Monoclinic Sr5V2CrO10 from first principles

The starting structure is that of Sr5Ni2BiO10 (I4/mmm), with Ni replaced by V, and Bi replaced by Cr.

Method
VASP relaxed the atoms and the lattice in PBE+U, with PBE PAW potentials (O, V_pv, Cr_pv, Sr_sv), a 520 eV cutoff, Gaussian smearing of 0.05 eV, U = 3.25 eV on V d, U = 3.7 eV on Cr d and 4×4×4 k-points along the computed cell's own vectors. r2SCAN was run once at that geometry, with no U, from the same starting spins. Its potential for Cr has the 3p shell in the core. The spins are collinear and spin–orbit coupling is left out, so no moment has an orbital part. An atom's moment is the part within a sphere round it, so the atoms' moments needn't add up to the cell's. In a test, such moments on V to Ni lay typically 0.2 to 0.4 μB from measured ordered moments. In a test, a search of spin orders like the one below ended with antiparallel spins for three in four known antiferromagnets, and with parallel ones for seven in eight ferromagnets.

Computing times, on virtual CPUs of a shared Intel Xeon server
Method | k-points | Work | Runs | Total CPU time
PBE+U (VASP) | 4×4×4 | 1 cell of 18 atoms, relaxed | 34 | 26 h
r2SCAN (VASP) | 4×4×4 | 1 cell of 18 atoms, fixed geometry | 1 | 1.9 h
A total includes any relaxation, mostly from another method's geometry, and further runs for band edges, spin states, other properties or references, whose cells and meshes can differ.

The PBE+U formation energy is against the pure elements, each relaxed by the same method but with no U on V or Cr. It includes the fitted corrections of Wang et al. (2021) that the Materials Project uses: −0.687 eV for each O, −1.700 eV for each V and −1.999 eV for each Cr. In a test on known compounds, such values lay typically 0.05 eV per atom from measured enthalpies, and over 0.18 in one case of ten. It doesn't show whether the crystal is stable against other compounds.

Results
Net spin moment of the 18-atom cell: PBE+U gives 0.00 μB, r2SCAN gives 0.01 μB
Formation energy: PBE+U gives −2.851 eV/atom
Volume: PBE+U gives 14.55 Å³ per atom

In PBE+U the state given has antiparallel spins that cancel, and a gap at the computed k-points. Its spins started with sizes of 3 μB on V and 4 μB on Cr. The crystal was first relaxed from a start with parallel spins, and two other patterns of signs were then tried at that geometry. The lower lay 6 meV per atom of Cr or V below the first state, so it was relaxed in its turn and was taken further. The first had parallel spins, with a net moment of 6.00 μB for this cell. So small a difference leaves the true order open. While the symmetry was kept, the lowest of these states had partly filled d levels and no gap. So it was relaxed again with no symmetry, which lets the d orbitals fill otherwise. That lowered it by 67 meV per atom, and gave the structure and values here. The orders weren't compared again. Any distortions of under 0.02 Å were then averaged out. The crystal started in the space group I4/mmm and ended in Cm. That change may belong to this one state at 0 K, and need not be seen in a sample.

Structure
The crystal is monoclinic, Cm (No. 8), with a = 7.818 Å, b = 7.754 Å, c = 9.475 Å, β = 114.2°. These and the sites are of the conventional cell, and the computed one has 18 atoms.

Element | Site | Position | Spin moment in PBE+U (μB) | Spin moment in r2SCAN (μB)
O | 2a | 0.4974, 0, 0.5013 | 0.00 | 0.03
O | 2a | 0.0036, 0, 0.5114 | 0.00 | 0.03
O | 4b | 0.2454, 0.2617, 0.4963 | −0.03 | 0.05
O | 2a | 0.1273, 0, 0.2714 | −0.01 | −0.01
O | 2a | 0.8573, 0, 0.7330 | 0.00 | −0.01
O | 2a | 0.6202, 0, 0.2208 | 0.01 | 0.01
O | 2a | 0.3892, 0, 0.7701 | 0.00 | 0.01
O | 4b | 0.2912, 0.1989, 1.0000 | 0.02 | 0.01
V | 2a | 0.7521, 0, 0.5098 | 1.07 | −1.17
V | 2a | 0.2469, 0, 0.4993 | 1.78 | −1.64
Cr | 2a | 0.4379, 0, 0.9999 | −2.90 | 2.78
Sr | 2a | 0.0093, 0, 0.0030 | 0.00 | 0.00
Sr | 4b | 0.3937, 0.2522, 0.2894 | 0.00 | 0.00
Sr | 4b | 0.1047, 0.2518, 0.7132 | 0.00 | 0.00